Relaxed structures: CaCoSi2O6

In CaCoSi2O6, the spins of the Co atoms were started parallel, alternating in sign from one plane of Co to the next, or absent. The atoms, the lattice and the sizes of the moments relaxed in each state.

CaCoSi2O6 (C2/c), spins ferromagnetic, relaxed in r2SCAN (VASP):
{"group": "C2/c", "cell": {"a": 9.873, "b": 8.91, "c": 5.188, "beta": 105.35}, "sites": [["Ca", "4e", 0, 0.3013, 0.25], ["Co", "4e", 0, 0.0838, 0.75], ["O", "8f", 0.1188, 0.0912, 0.1427], ["O", "8f", 0.1383, 0.2485, 0.6786], ["O", "8f", 0.1494, 0.4794, 0.0131], ["Si", "8f", 0.2122, 0.4049, 0.774]]}

CaCoSi2O6 (C2/c), spins ferromagnetic, relaxed in PBEsol (GPAW):
{"group": "C2/c", "cell": {"a": 9.898, "b": 8.851, "c": 5.198, "beta": 105.39}, "sites": [["Ca", "4e", 0, 0.3012, 0.25], ["Co", "4e", 0, 0.0826, 0.75], ["O", "8f", 0.1174, 0.0922, 0.1425], ["O", "8f", 0.1375, 0.2448, 0.6745], ["O", "8f", 0.1471, 0.4775, 0.0142], ["Si", "8f", 0.2121, 0.4034, 0.7743]]}

CaCoSi2O6 (C2/c), no spin, relaxed in r2SCAN (VASP):
{"group": "C2/c", "cell": {"a": 9.731, "b": 8.871, "c": 5.217, "beta": 106.74}, "sites": [["Ca", "4e", 0, 0.2939, 0.25], ["Co", "4e", 0, 0.0927, 0.75], ["O", "8f", 0.1128, 0.0832, 0.1334], ["O", "8f", 0.1429, 0.2465, 0.6881], ["O", "8f", 0.1481, 0.4824, 0.0106], ["Si", "8f", 0.2138, 0.4071, 0.7798]]}

CaCoSi2O6 (C2/c), no spin, relaxed in PBEsol (GPAW):
{"group": "C2/c", "cell": {"a": 9.727, "b": 8.806, "c": 5.233, "beta": 106.84}, "sites": [["Ca", "4e", 0, 0.292, 0.25], ["Co", "4e", 0, 0.0927, 0.75], ["O", "8f", 0.111, 0.0811, 0.1337], ["O", "8f", 0.143, 0.2424, 0.6864], ["O", "8f", 0.1447, 0.4812, 0.0103], ["Si", "8f", 0.2136, 0.4064, 0.7804]]}

CaCoSi2O6 (C2/c), no spin, relaxed in PBE (CP2K):
{"group": "C2/c", "cell": {"a": 9.825, "b": 8.98, "c": 5.271, "beta": 106.7}, "sites": [["Ca", "4e", 0, 0.2924, 0.25], ["Co", "4e", 0, 0.0946, 0.75], ["O", "8f", 0.1125, 0.0819, 0.1347], ["O", "8f", 0.1431, 0.2478, 0.6879], ["O", "8f", 0.1472, 0.4824, 0.0099], ["Si", "8f", 0.2141, 0.4075, 0.7798]]}
